Relaxed structures: ThCd2

Films of ThCd2 with (11-20) faces were cut to different thicknesses. Each has the bulk's composition, and bare surfaces. The in-plane lattice was held at the bulk's, and all atoms relaxed.

ThCd2 (P6/mmm), relaxed in PBEsol:
{"group": "P6/mmm", "cell": {"a": 5.01, "c": 3.358}, "sites": [["Cd", "2d", "1/3", "2/3", 0.5], ["Th", "1a", 0, 0, 0]]}

ThCd2 (P6/mmm), relaxed in r2SCAN+D3(BJ)-ATM:
{"group": "P6/mmm", "cell": {"a": 5.044, "c": 3.412}, "sites": [["Cd", "2d", "1/3", "2/3", 0.5], ["Th", "1a", 0, 0, 0]]}

The (11-20) surface of ThCd2 (P6/mmm), 5.0 Å film, relaxed in r2SCAN:
6
Lattice="3.4361 0 0 0 8.7687 0 0 0 15.5052" pbc="T T F"
Cd 1.718 1.583 6.211
Cd 1.718 7.186 6.211
Th 0 4.384 6.969
Th 0 0 8.536
Cd 1.718 2.802 9.294
Cd 1.718 5.967 9.294

The (11-20) surface of ThCd2 (P6/mmm), 5.0 Å film, relaxed in PBEsol:
6
Lattice="3.3576 0 0 0 8.6783 0 0 0 15.5052" pbc="T T F"
Cd 1.679 1.569 6.226
Cd 1.679 7.109 6.226
Th 0 4.339 6.981
Th 0 0 8.525
Cd 1.679 2.77 9.279
Cd 1.679 5.909 9.279

The (11-20) surface of ThCd2 (P6/mmm), 5.0 Å film, relaxed in r2SCAN+D3(BJ)-ATM:
6
Lattice="3.4123 0 0 0 8.7358 0 0 0 15.5052" pbc="T T F"
Cd 1.706 1.569 6.211
Cd 1.706 7.167 6.211
Th 0 4.368 6.955
Th 0 0 8.55
Cd 1.706 2.799 9.294
Cd 1.706 5.937 9.294

The (11-20) surface of ThCd2 (P6/mmm), 7.5 Å film, relaxed in PBEsol:
9
Lattice="3.3576 0 0 0 8.6783 0 0 0 18.0104" pbc="T T F"
Cd 1.679 1.454 6.357
Cd 1.679 7.225 6.357
Th 0 4.339 6.632
Th 0 0 9.005
Cd 1.679 2.851 9.005
Cd 1.679 5.827 9.005
Th 0 4.339 11.378
Cd 1.679 1.454 11.654
Cd 1.679 7.225 11.654

The (11-20) surface of ThCd2 (P6/mmm), 7.5 Å film, relaxed in r2SCAN+D3(BJ)-ATM:
9
Lattice="3.4123 0 0 0 8.7358 0 0 0 18.0104" pbc="T T F"
Cd 1.706 1.463 6.326
Cd 1.706 7.272 6.326
Th 0 4.368 6.592
Th 0 0 9.005
Cd 1.706 2.876 9.005
Cd 1.706 5.86 9.005
Th 0 4.368 11.419
Cd 1.706 1.463 11.684
Cd 1.706 7.272 11.684

The (11-20) surface of ThCd2 (P6/mmm), 10.0 Å film, relaxed in PBEsol:
12
Lattice="3.3576 0 0 0 8.6783 0 0 0 20.5156" pbc="T T F"
Cd 1.679 1.481 6.336
Cd 1.679 7.197 6.336
Th 0 4.339 6.638
Th 0 0 8.882
Cd 1.679 2.892 9.042
Cd 1.679 5.787 9.042
Cd 1.679 1.447 11.473
Cd 1.679 7.231 11.473
Th 0 4.339 11.634
Th 0 0 13.878
Cd 1.679 2.858 14.179
Cd 1.679 5.82 14.179

The (11-20) surface of ThCd2 (P6/mmm), 10.0 Å film, relaxed in r2SCAN+D3(BJ)-ATM:
12
Lattice="3.4123 0 0 0 8.7358 0 0 0 20.5156" pbc="T T F"
Cd 1.706 1.49 6.288
Cd 1.706 7.246 6.288
Th 0 4.368 6.599
Th 0 0 8.864
Cd 1.706 2.912 9.034
Cd 1.706 5.824 9.034
Cd 1.706 1.456 11.481
Cd 1.706 7.28 11.481
Th 0 4.368 11.652
Th 0 0 13.917
Cd 1.706 2.878 14.228
Cd 1.706 5.858 14.228

The (11-20) surface of ThCd2 (P6/mmm), 12.5 Å film, relaxed in r2SCAN:
15
Lattice="3.4361 0 0 0 8.7687 0 0 0 23.0209" pbc="T T F"
Cd 1.718 1.494 6.251
Cd 1.718 7.274 6.251
Th 0 4.384 6.605
Th 0 0 8.839
Cd 1.718 2.887 9.011
Cd 1.718 5.882 9.011
Cd 1.718 1.413 11.51
Th 0 4.384 11.51
Cd 1.718 7.355 11.51
Cd 1.718 2.887 14.01
Cd 1.718 5.882 14.01
Th 0 0 14.181
Th 0 4.384 16.416
Cd 1.718 1.494 16.77
Cd 1.718 7.274 16.77

The (11-20) surface of ThCd2 (P6/mmm), 12.5 Å film, relaxed in PBEsol:
15
Lattice="3.3576 0 0 0 8.6783 0 0 0 23.0209" pbc="T T F"
Cd 1.679 1.475 6.328
Cd 1.679 7.204 6.328
Th 0 4.339 6.654
Th 0 0 8.894
Cd 1.679 2.861 9.032
Cd 1.679 5.817 9.032
Cd 1.679 1.407 11.51
Th 0 4.339 11.51
Cd 1.679 7.271 11.51
Cd 1.679 2.861 13.988
Cd 1.679 5.817 13.988
Th 0 0 14.126
Th 0 4.339 16.367
Cd 1.679 1.475 16.693
Cd 1.679 7.204 16.693

The (11-20) surface of ThCd2 (P6/mmm), 12.5 Å film, relaxed in r2SCAN+D3(BJ)-ATM:
15
Lattice="3.4123 0 0 0 8.7358 0 0 0 23.0209" pbc="T T F"
Cd 1.706 1.484 6.269
Cd 1.706 7.252 6.269
Th 0 4.368 6.608
Th 0 0 8.862
Cd 1.706 2.879 9.015
Cd 1.706 5.857 9.015
Cd 1.706 1.412 11.51
Th 0 4.368 11.51
Cd 1.706 7.324 11.51
Cd 1.706 2.879 14.005
Cd 1.706 5.857 14.005
Th 0 0 14.158
Th 0 4.368 16.413
Cd 1.706 1.484 16.752
Cd 1.706 7.252 16.752
